Relaxed structures: WMoS3O

The S and O atoms of WMoS3O were arranged in different patterns on the sites that they share. All patterns used one cell of 12 atoms with 8 of these sites, and the atoms and the lattice relaxed.

WMoS3O (Imm2), unstable to distortion according to a learned potential, relaxed in PBEsol (VASP):
{"group": "Imm2", "cell": {"a": 6.197, "b": 8.294, "c": 7.569}, "sites": [["Mo", "2a", 0, 0, 0.2849], ["Mo", "2b", 0, 0.5, 0.7214], ["O", "2a", 0, 0, 0.5796], ["O", "2b", 0, 0.5, 0.4467], ["S", "2a", 0, 0, 0.9672], ["S", "2b", 0, 0.5, 0.0148], ["S", "8e", 0.2451, 0.215, 0.2461], ["W", "4c", 0.2234, 0.5, 0.2505]]}

WMoS3O (Imma), unstable to distortion according to a learned potential, relaxed in PBEsol (VASP):
{"group": "Imma", "cell": {"a": 6.12, "b": 8.316, "c": 7.575}, "sites": [["Mo", "4c", 0.25, 0.25, 0.25], ["O", "4e", 0, 0.25, 0.4519], ["S", "4e", 0, 0.25, 0.0231], ["S", "8g", 0.25, 0.0332, 0.75], ["W", "4e", 0, 0.25, 0.7138]]}

WMoS3O (P1), relaxed in PBEsol (VASP):
12
Lattice="6.3014 -0.0148 -0.0029 3.2005 -5.1612 0.0016 3.1544 0.025 -5.7072" pbc="T T T"
W 8.183 -2.68 -5.681
W 10.806 -2.501 -5.523
S 6.328 -4.039 -4.9
O 9.472 -3.869 -4.688
O 4.714 -1.312 -3.92
S 7.879 -1.462 -3.656
Mo 9.25 -5.111 -3.004
Mo 3.443 -0.1 -2.881
S 4.817 -3.913 -2.033
S 7.873 -3.563 -1.951
S 6.26 -1.002 -0.911
S 3.218 -1.337 -0.81
